Na2CeN2 (P-3m1)

This crystal was derived from Li2CeN2 (P-3m1) by replacing Li by Na.

How was it computed?
VASP relaxed the cell in r2SCAN, with PBE PAW potentials (N, Na_pv, Ce), a 520 eV cutoff, Gaussian smearing of 0.1 eV. That geometry also served for the hybrid HSE06 (VASP) and RPA@r2SCAN (VASP). A copy was also relaxed with PBEsol (VASP).

Computing times, on virtual CPUs of a shared Intel Xeon server
Method | k-points | One run
r2SCAN (VASP) | 13×13×8 | 3.9 min on 2 CPUs
PBEsol (VASP) | 13×13×8 | 3.4 min on 1 CPU
TM (VASP) | 13×13×8 | 14 min on 4 CPUs
HSE06 (VASP) | 12×12×8 | 23 min on 16 CPUs
r2SCANh (VASP) | 7×7×4 | 12 min on 16 CPUs
RPA@r2SCAN (VASP) | n/a | 30 min on 16 CPUs
One run is the wall time to compute the 5-atom cell from scratch, at fixed geometry with those k-points, plus any analysis of its bands, orbitals and charges, which differs between methods. HSE06 (VASP) takes its exact exchange from every second k-point along each axis. The RPA's time for a cell covers about twenty starts of its program, on the primitive cell and several k-meshes, which count as one run.

The RPA's numerical error is about 5 meV per atom in a crystal with a clear gap and 15 in one without, or at times three times that, so it doesn't resolve smaller differences.

What does the calculation predict?
Property | r2SCAN | HSE06 | PBEsol | RPA@r2SCAN
Band gap (eV) | 1.49 | 2.82 | 1.27 | n/a
Formation energy (eV/atom) | −0.795 | n/a | −0.657 | −0.672
Volume per atom (Å³) | 15.06 | n/a | 15.26 | n/a
Harmonic-mean hole mass (m_e) | 1.40 | n/a | 1.36 | n/a

In r2SCAN the gap is indirect; the valence edge is mainly N p and Ce f; the conduction edge is mainly Ce f. The Bethe-Salpeter method HSE06+BSE in the program VASP has no result, as it failed a test of convergence.

What is known of its stability?
At 0 K, the machine-learned potential PET-OMat-S finds no imaginary vibration in a supercell of 40 atoms.

Where are the atoms?
The crystal is trigonal (P-3m1). Its primitive cell in extended XYZ format, in Å:
5
Lattice="3.709 0 0 -1.8545 3.2121 0 0 0 6.3194" pbc="T T T"
Na 0 2.141 2.33
Na 1.855 1.071 3.989
N 0 2.141 5.13
N 1.855 1.071 1.189
Ce 0 0 0

Ce has 6 N at 2.45 Å.